Relaxed structures: Nb4W3

Films of Nb4W3 with (010) faces were cut to different thicknesses. Each has the bulk's composition, and bare surfaces. The in-plane lattice was held at the bulk's, and all atoms relaxed.

Nb4W3 (Cm), relaxed in PBEsol:
{"group": "Cm", "cell": {"a": 10.184, "b": 3.202, "c": 7.195, "beta": 98.03}, "sites": [["Nb", "2a", 0, 0, 0.0002], ["Nb", "2a", 0.2158, 0.5, 0.1471], ["Nb", "2a", 0.2835, 0, 0.8543], ["Nb", "2a", 0.3589, 0.5, 0.5686], ["W", "2a", 0.0737, 0.5, 0.7097], ["W", "2a", 0.1394, 0, 0.429], ["W", "2a", 0.431, 0, 0.2887]]}

The (010) surface of Nb4W3 (Cm), 4.8 Å film, relaxed in r2SCAN:
21
Lattice="7.249 0.0039 0 -1.4271 10.1694 0 0 0 16.2022" pbc="T T F"
Nb 6.39 5.044 6.525
Nb 0.703 2.266 6.626
Nb 2.098 6.327 6.586
Nb 5.247 8.021 6.621
W 3.742 3.847 6.679
W 4.894 0.591 6.869
W 0.957 9.481 6.877
Nb 0.023 0.02 8.101
Nb 2.809 1.682 8.101
Nb 5.785 2.939 8.101
W 1.409 4.356 8.101
W 4.375 5.848 8.101
Nb 0.022 7.196 8.101
W 3.046 8.469 8.101
W 4.894 0.591 9.333
W 0.957 9.481 9.325
W 3.742 3.847 9.523
Nb 0.703 2.266 9.576
Nb 2.098 6.327 9.616
Nb 5.247 8.021 9.581
Nb 6.39 5.044 9.677

The (010) surface of Nb4W3 (Cm), 4.8 Å film, relaxed in PBEsol:
21
Lattice="7.1946 -0.0001 0 -1.4219 10.0844 0 0 0 16.2022" pbc="T T F"
Nb 0.672 2.218 6.633
Nb 6.375 5.009 6.554
Nb 2.082 6.302 6.602
Nb 5.193 7.957 6.631
W 3.711 3.774 6.7
W 4.843 0.598 6.846
W 0.952 9.407 6.855
Nb 0.015 0.015 8.101
Nb 2.782 1.653 8.101
Nb 5.744 2.898 8.101
W 1.397 4.315 8.101
W 4.345 5.799 8.101
Nb 0.028 7.147 8.101
W 3.015 8.413 8.101
W 0.952 9.407 9.347
W 4.843 0.598 9.356
W 3.711 3.774 9.502
Nb 0.672 2.218 9.569
Nb 6.375 5.009 9.648
Nb 2.082 6.302 9.6
Nb 5.193 7.957 9.572

The (010) surface of Nb4W3 (Cm), 6.4 Å film, relaxed in r2SCAN:
28
Lattice="7.249 0.0039 0 -1.4271 10.1694 0 0 0 17.8031" pbc="T T F"
W 5.024 0.018 6.531
Nb 0.798 2.328 6.513
Nb 2.328 6.735 6.463
Nb 4.952 7.848 6.455
W 3.521 4.233 6.587
Nb 6.412 5.097 6.591
W 0.943 9.294 6.718
Nb 2.946 1.407 7.889
Nb 5.797 2.936 7.89
W 1.446 4.402 8.043
Nb -1.41 10.151 8.004
Nb 0.034 7.269 8.191
W 4.384 5.879 8.253
W 2.908 8.652 8.313
W 5.098 0.794 9.55
W 3.621 3.567 9.49
Nb 0.747 2.185 9.612
Nb -0.696 5.067 9.799
W 0.732 9.486 9.761
Nb 2.232 6.491 9.914
Nb 5.084 8.02 9.913
W 1.656 4.209 11.085
Nb 7.125 0.012 11.212
W 2.807 9.318 11.216
Nb 3.042 1.65 11.341
Nb 5.665 2.763 11.348
W 4.31 5.102 11.273
Nb 0.085 7.413 11.291

The (010) surface of Nb4W3 (Cm), 6.4 Å film, relaxed in PBEsol:
28
Lattice="7.1946 -0.0001 0 -1.4219 10.0844 0 0 0 17.8031" pbc="T T F"
Nb 0.778 2.326 6.519
Nb 2.286 6.651 6.477
Nb 4.922 7.806 6.475
W 5.004 0.043 6.551
W 3.493 4.188 6.599
Nb 6.363 5.08 6.599
W 0.936 9.17 6.72
Nb 2.918 1.394 7.888
Nb 5.75 2.905 7.89
Nb -1.395 10.068 8.007
W 1.429 4.36 8.059
Nb 0.023 7.195 8.21
W 4.341 5.831 8.267
W 2.891 8.566 8.317
W 5.052 0.789 9.537
W 3.602 3.524 9.486
Nb 0.734 2.153 9.593
W 0.718 9.402 9.744
Nb -0.684 5.025 9.796
Nb 2.207 6.436 9.916
Nb 5.039 7.947 9.913
W 1.646 4.128 11.084
Nb 7.074 0.038 11.204
W 2.782 9.23 11.204
Nb 2.997 1.609 11.326
Nb 5.633 2.764 11.328
W 4.293 5.085 11.252
Nb 0.067 7.368 11.285

The (010) surface of Nb4W3 (Cm), 8.0 Å film, relaxed in r2SCAN:
35
Lattice="7.249 0.0039 0 -1.4271 10.1694 0 0 0 19.4041" pbc="T T F"
Nb 6.322 4.99 6.54
Nb 2.31 6.445 6.491
Nb 5.053 7.992 6.519
Nb 0.809 2.298 6.589
W 5.072 0.474 6.707
W 3.51 3.945 6.678
W 0.914 9.405 6.794
Nb 0.027 0.006 8.041
Nb 5.767 2.881 8.02
Nb 0.021 7.255 7.997
Nb 2.963 1.467 8.059
W 1.439 4.372 8.076
W 4.343 5.834 8.114
W 2.944 8.701 8.133
W 5.109 0.7 9.702
Nb 0.763 2.199 9.702
W 3.607 3.693 9.702
Nb 6.507 5.083 9.702
Nb 2.158 6.515 9.702
Nb 5.13 8.011 9.702
W 0.779 9.416 9.702
Nb 2.963 1.467 11.345
W 1.439 4.372 11.328
W 4.343 5.834 11.29
W 2.944 8.701 11.271
Nb 0.027 0.006 11.363
Nb 5.767 2.881 11.385
Nb 0.021 7.255 11.407
W 0.914 9.405 12.61
W 5.072 0.474 12.697
W 3.51 3.945 12.726
Nb 0.809 2.298 12.815
Nb 6.322 4.99 12.864
Nb 2.31 6.445 12.913
Nb 5.053 7.992 12.885

The (010) surface of Nb4W3 (Cm), 8.0 Å film, relaxed in PBEsol:
35
Lattice="7.1946 -0.0001 0 -1.4219 10.0844 0 0 0 19.4041" pbc="T T F"
Nb 6.291 4.944 6.544
Nb 2.271 6.39 6.508
Nb 0.799 2.283 6.595
Nb 5.044 7.916 6.552
W 5.03 0.553 6.749
W 3.484 3.88 6.702
W 0.869 9.284 6.791
Nb 0.029 0.002 8.047
Nb 5.728 2.856 8.04
Nb 0.02 7.182 8.018
Nb 2.928 1.447 8.061
W 1.423 4.334 8.087
W 4.315 5.785 8.116
W 2.913 8.631 8.126
W 5.064 0.698 9.702
Nb 0.762 2.17 9.702
W 3.585 3.654 9.702
Nb 6.457 5.033 9.702
Nb 2.149 6.465 9.702
Nb 5.074 7.943 9.702
W 0.76 9.33 9.702
Nb 2.928 1.447 11.343
W 1.423 4.334 11.317
W 4.315 5.785 11.288
W 2.913 8.631 11.278
Nb 0.029 0.002 11.358
Nb 5.728 2.856 11.364
Nb 0.02 7.182 11.386
W 0.869 9.284 12.614
W 5.03 0.553 12.656
W 3.484 3.88 12.702
Nb 0.799 2.283 12.809
Nb 6.291 4.944 12.86
Nb 2.271 6.39 12.896
Nb 5.044 7.916 12.852
